Relaxed structures: In2GaAlP4

In In2GaAlP4, every P atom was replaced by As or Sb. Each began in the structure of In2GaAlP4, and the atoms and the lattice relaxed within its symmetry.

In2GaAlAs4 (R3m), relaxed in PBE (VASP):
{"group": "R3m", "cell": {"a": 4.217, "c": 41.389}, "sites": [["Al", "3a", 0, 0, 0.2499], ["As", "3a", 0, 0, 0.0647], ["As", "3a", 0, 0, 0.3096], ["As", "3a", 0, 0, 0.5652], ["As", "3a", 0, 0, 0.8101], ["Ga", "3a", 0, 0, 0.75], ["In", "3a", 0, 0, 0.0001], ["In", "3a", 0, 0, 0.5004]]}

In2GaAlAs4 (R3m), held on the lattice of In2GaAlP4, relaxed in PBE (VASP):
{"group": "R3m", "cell": {"a": 4.051, "c": 39.791}, "sites": [["Al", "3a", 0, 0, 0.7506], ["As", "3a", 0, 0, 0.1903], ["As", "3a", 0, 0, 0.4345], ["As", "3a", 0, 0, 0.6907], ["As", "3a", 0, 0, 0.935], ["Ga", "3a", 0, 0, 0.2503], ["In", "3a", 0, 0, 0.4992], ["In", "3a", 0, 0, 0.9995]]}
